Relaxed structures: ZrNiCuAl

Superlattices of ZrNiCuAl and HfNiCuAl were built with (0001) interfaces. Each has n planes of Zr and then n of Hf, and n was varied. Each stands free: its atoms and lattice relaxed, so the two kinds of layer share one in-plane lattice. The two pure crystals are given unstrained, in the same structure.

ZrNiCuAl (P-3m1), relaxed in PBEsol:
{"group": "P-3m1", "cell": {"a": 4.13, "c": 7.932}, "sites": [["Al", "1a", 0, 0, 0], ["Al", "1b", 0, 0, 0.5], ["Cu", "2d", "1/3", "2/3", 0.5866], ["Ni", "2d", "1/3", "2/3", 0.9157], ["Zr", "2d", "1/3", "2/3", 0.2407]]}

ZrNiCuAl (P-3m1), relaxed in r2SCAN+rVV10:
{"group": "P-3m1", "cell": {"a": 4.13, "c": 7.994}, "sites": [["Al", "1a", 0, 0, 0], ["Al", "1b", 0, 0, 0.5], ["Cu", "2d", "1/3", "2/3", 0.5859], ["Ni", "2d", "1/3", "2/3", 0.9162], ["Zr", "2d", "1/3", "2/3", 0.2404]]}

ZrNiCuAl (P-3m1), relaxed in HSE06:
{"group": "P-3m1", "cell": {"a": 4.15, "c": 8.013}, "sites": [["Al", "1a", 0, 0, 0], ["Al", "1b", 0, 0, 0.5], ["Cu", "2d", "1/3", "2/3", 0.586], ["Ni", "2d", "1/3", "2/3", 0.917], ["Zr", "2d", "1/3", "2/3", 0.2377]]}

HfZrNi2Cu2Al2 (P3m1), 1 + 1 superlattice, relaxed in PBEsol:
{"group": "P3m1", "cell": {"a": 4.119, "c": 7.913}, "sites": [["Al", "1b", "1/3", "2/3", 0.0017], ["Al", "1b", "1/3", "2/3", 0.4986], ["Cu", "1a", 0, 0, 0.5853], ["Cu", "1c", "2/3", "1/3", 0.4116], ["Hf", "1a", 0, 0, 0.2406], ["Ni", "1a", 0, 0, 0.9166], ["Ni", "1c", "2/3", "1/3", 0.0863], ["Zr", "1c", "2/3", "1/3", 0.7594]]}

HfZrNi2Cu2Al2 (P3m1), 1 + 1 superlattice, relaxed in r2SCAN+rVV10:
{"group": "P3m1", "cell": {"a": 4.117, "c": 7.963}, "sites": [["Al", "1b", "1/3", "2/3", 0.0027], ["Al", "1b", "1/3", "2/3", 0.4975], ["Cu", "1a", 0, 0, 0.5842], ["Cu", "1c", "2/3", "1/3", 0.4118], ["Hf", "1a", 0, 0, 0.2405], ["Ni", "1a", 0, 0, 0.9173], ["Ni", "1c", "2/3", "1/3", 0.0862], ["Zr", "1c", "2/3", "1/3", 0.7597]]}

HfZrNi2Cu2Al2 (P3m1), 1 + 1 superlattice, relaxed in HSE06:
{"group": "P3m1", "cell": {"a": 4.139, "c": 8.007}, "sites": [["Al", "1b", "1/3", "2/3", 0.0007], ["Al", "1b", "1/3", "2/3", 0.4996], ["Cu", "1a", 0, 0, 0.5851], ["Cu", "1c", "2/3", "1/3", 0.4122], ["Hf", "1a", 0, 0, 0.2377], ["Ni", "1a", 0, 0, 0.9178], ["Ni", "1c", "2/3", "1/3", 0.0846], ["Zr", "1c", "2/3", "1/3", 0.7621]]}

HfZrNi2Cu2Al2 (P-3m1), 2 + 2 superlattice, relaxed in PBEsol:
{"group": "P-3m1", "cell": {"a": 4.12, "c": 15.824}, "sites": [["Al", "1a", 0, 0, 0], ["Al", "1b", 0, 0, 0.5], ["Al", "2c", 0, 0, 0.2491], ["Cu", "2d", "1/3", "2/3", 0.4563], ["Cu", "2d", "1/3", "2/3", 0.9569], ["Hf", "2d", "1/3", "2/3", 0.1295], ["Ni", "2d", "1/3", "2/3", 0.2909], ["Ni", "2d", "1/3", "2/3", 0.7939], ["Zr", "2d", "1/3", "2/3", 0.6299]]}

HfZrNi2Cu2Al2 (P-3m1), 2 + 2 superlattice, relaxed in r2SCAN+rVV10:
{"group": "P-3m1", "cell": {"a": 4.118, "c": 15.924}, "sites": [["Al", "1a", 0, 0, 0], ["Al", "1b", 0, 0, 0.5], ["Al", "2c", 0, 0, 0.2484], ["Cu", "2d", "1/3", "2/3", 0.4566], ["Cu", "2d", "1/3", "2/3", 0.9572], ["Hf", "2d", "1/3", "2/3", 0.1294], ["Ni", "2d", "1/3", "2/3", 0.2903], ["Ni", "2d", "1/3", "2/3", 0.794], ["Zr", "2d", "1/3", "2/3", 0.6302]]}

HfZrNi2Cu2Al2 (P-3m1), 2 + 2 superlattice, relaxed in HSE06:
{"group": "P-3m1", "cell": {"a": 4.14, "c": 16.004}, "sites": [["Al", "1a", 0, 0, 0], ["Al", "1b", 0, 0, 0.5], ["Al", "2c", 0, 0, 0.2499], ["Cu", "2d", "1/3", "2/3", 0.4566], ["Cu", "2d", "1/3", "2/3", 0.9572], ["Hf", "2d", "1/3", "2/3", 0.1313], ["Ni", "2d", "1/3", "2/3", 0.2905], ["Ni", "2d", "1/3", "2/3", 0.7929], ["Zr", "2d", "1/3", "2/3", 0.631]]}

HfNiCuAl (P-3m1), relaxed in PBEsol:
{"group": "P-3m1", "cell": {"a": 4.108, "c": 7.894}, "sites": [["Al", "1a", 0, 0, 0], ["Al", "1b", 0, 0, 0.5], ["Cu", "2d", "1/3", "2/3", 0.5871], ["Hf", "2d", "1/3", "2/3", 0.2405], ["Ni", "2d", "1/3", "2/3", 0.9146]]}

HfNiCuAl (P-3m1), relaxed in r2SCAN+rVV10:
{"group": "P-3m1", "cell": {"a": 4.105, "c": 7.93}, "sites": [["Al", "1a", 0, 0, 0], ["Al", "1b", 0, 0, 0.5], ["Cu", "2d", "1/3", "2/3", 0.5866], ["Hf", "2d", "1/3", "2/3", 0.2403], ["Ni", "2d", "1/3", "2/3", 0.915]]}

HfNiCuAl (P-3m1), relaxed in HSE06:
{"group": "P-3m1", "cell": {"a": 4.129, "c": 7.996}, "sites": [["Al", "1a", 0, 0, 0], ["Al", "1b", 0, 0, 0.5], ["Cu", "2d", "1/3", "2/3", 0.5868], ["Hf", "2d", "1/3", "2/3", 0.2378], ["Ni", "2d", "1/3", "2/3", 0.9162]]}
